Magnetic moments of LiCoAsO4 (Pnma)

The starting structure is Materials Project mp-20046.

VASP relaxed the atoms and the lattice in PBE+U, with PBE PAW potentials (Li_sv, O, Co, As), a 520 eV cutoff, Gaussian smearing of 0.05 eV, U = 3.32 eV on Co d and 2×4×5 k-points along the computed cell's own vectors. r2SCAN was run once at that geometry, with no U, from the same starting spins. The spins are collinear and spin–orbit coupling is left out, so no moment has an orbital part. An atom's moment is the part within a sphere round it, so the atoms' moments needn't add up to the cell's. In a test, such moments on V to Ni lay typically 0.2 to 0.4 μB from measured ordered moments. In a test, a search of spin orders like the one below ended with antiparallel spins for three in four known antiferromagnets, and with parallel ones for seven in eight ferromagnets.

Computing times, on virtual CPUs of a shared server
Method | k-points | Work | Runs | Total CPU time
PBE+U (VASP) | 2×4×5 | 1 cell of 28 atoms, relaxed | 9 | 10 h
r2SCAN (VASP) | 2×4×5 | 1 cell of 28 atoms, fixed geometry | 1 | 4.1 h
A total includes any relaxation, mostly from another method's geometry, and further runs for band edges, spin states, other properties or references, whose cells and meshes can differ.

The PBE+U formation energy is against the pure elements, each relaxed by the same method but with no U on Co. It includes the fitted corrections of Wang et al. (2021) that the Materials Project uses: −0.687 eV for each O and −1.638 eV for each Co. In a test on known compounds, such values lay typically 0.05 eV per atom from measured enthalpies, and over 0.18 in one case of ten. It doesn't show whether the crystal is stable against other compounds.

Net spin moment of the 28-atom cell: PBE+U gives 0.00 μB, r2SCAN gives 0.00 μB
Formation energy: PBE+U gives −1.818 eV/atom
Volume: PBE+U gives 11.30 Å³ per atom

In PBE+U the state given has antiparallel spins that cancel, and a gap at the computed k-points. Its spins started with sizes of 4 μB on Co. The crystal was first relaxed from a start with parallel spins, and two other patterns of signs were then tried at that geometry. The lower lay 15 meV per atom of Co below the first state, so it was relaxed in its turn and is the one given. The first had parallel spins, with a net moment of 12.00 μB for this cell. An order that wasn't tried may lie lower. The relaxation kept the symmetry of the atoms and their starting spins. Any distortions of under 0.02 Å were then averaged out.

The crystal is orthorhombic (Pnma). Its 28-atom cell in JSON:
{"lattice_angstrom": [[10.7268, 0.0, 0.0], [0.0, 5.9702, 0.0], [0.0, 0.0, 4.9384]], "species": ["Li", "Li", "Li", "Li", "O", "O", "O", "O", "O", "O", "O", "O", "O", "O", "O", "O", "O", "O", "O", "O", "Co", "Co", "Co", "Co", "As", "As", "As", "As"], "fractional": [[0.5, 0.0, 0.0], [0.0, 0.0, 0.5], [0.5, 0.5, 0.0], [0.0, 0.5, 0.5], [0.4075, 0.25, 0.788], [0.5925, 0.75, 0.212], [0.9075, 0.25, 0.712], [0.0925, 0.75, 0.288], [0.9499, 0.75, 0.7908], [0.4499, 0.75, 0.7092], [0.5501, 0.25, 0.2908], [0.0501, 0.25, 0.2092], [0.1751, 0.5296, 0.7893], [0.8249, 0.4704, 0.2107], [0.6751, 0.5296, 0.7107], [0.1751, 0.9704, 0.7893], [0.3249, 0.0296, 0.2893], [0.3249, 0.4704, 0.2893], [0.8249, 0.0296, 0.2107], [0.6751, 0.9704, 0.7107], [0.2743, 0.75, 0.4984], [0.7257, 0.25, 0.5016], [0.7743, 0.75, 0.0016], [0.2257, 0.25, 0.9984], [0.9057, 0.25, 0.0572], [0.4057, 0.25, 0.4428], [0.0943, 0.75, 0.9428], [0.5943, 0.75, 0.5572]]}

Spin moments in μB, in the same order of atoms:
PBE+U: 0.00 0.00 0.00 0.00 −0.02 −0.02 0.02 0.02 −0.01 0.01 0.01 −0.01 −0.02 −0.02 0.02 −0.02 0.02 0.02 −0.02 0.02 2.72 2.72 −2.72 −2.72 0.00 0.00 0.00 0.00
r2SCAN: 0.00 0.00 0.00 0.00 −0.03 −0.03 0.03 0.03 −0.02 0.02 0.02 −0.02 −0.02 −0.02 0.02 −0.02 0.02 0.02 −0.02 0.02 2.67 2.67 −2.67 −2.67 0.00 0.00 0.00 0.00

The measured lattice constant c is 4.8866 Å (Satya Kishore et al., 2006), while PBE+U gives 4.938 Å. The measured lattice constant b is 5.997 Å (Satya Kishore et al., 2006), while PBE+U gives 5.970 Å. The measured lattice constant a is 10.4614 Å (Satya Kishore et al., 2006), while PBE+U gives 10.727 Å.